Tetragonal Mn3Co3GaSi from first principles

This crystal was built from Mn3Co3GaGe (P4mm; itself made from Fe3Ga by substitution) by replacing Ge by Si.

How was it computed?
We optimised the atoms and lattice with plane-wave PBEsol in GPAW, keeping the symmetry. For comparison we relaxed it with the machine-learned potential SevenNet-l3i5.

Computing times, on virtual CPUs of a shared server
Method | k-points | One run
PBEsol (GPAW) | 10×10×6 | 4.8 min on 8 CPUs
SevenNet-l3i5 | n/a | under 1 s on 1 CPU
One run is the wall time to compute the 8-atom cell from scratch, at fixed geometry with those k-points, plus any analysis of its bands, orbitals and charges, which differs between methods.

The formation energy's elemental references include antiferromagnetic fcc Mn. Bulk Mn3Co3GaSi was computed with parallel spins. At its relaxed geometry under PBEsol, one antiparallel start ends within 15 meV per magnetic atom, so the true order is left open.

What does the calculation predict?
Formation energy (eV/atom): PBEsol gives −0.182, SevenNet-l3i5 gives −0.208
Spin moment per atom (μB): PBEsol gives 1.04
Volume per atom (Å³): PBEsol gives 11.12, SevenNet-l3i5 gives 11.36
Bulk modulus (GPa): SevenNet-l3i5 gives 214

It has no band gap in PBEsol, and the states at the Fermi level are mainly Mn d and Co d. Local-orbital LDA in the program CP2K has no result, as it didn't converge within the allowed steps.

What is known of its stability?
At 0 K, SevenNet-l3i5 finds no imaginary vibration in a supercell of 64 atoms.

Where are the atoms?
data_Mn3Co3GaSi
_symmetry_space_group_name_H-M 'P4mm'
_symmetry_Int_Tables_number 99
_cell_length_a 3.866
_cell_length_b 3.866
_cell_length_c 5.95
_cell_angle_alpha 90
_cell_angle_beta 90
_cell_angle_gamma 90
loop_
_atom_site_label
_atom_site_fract_x
_atom_site_fract_y
_atom_site_fract_z
Mn1 0 0.5 0.2571
Mn2 0.5 0.5 0.5036
Co1 0.5 0.5 0.0088
Co2 0 0.5 0.7381
Ga1 0 0 0.9883
Si1 0 0 0.5089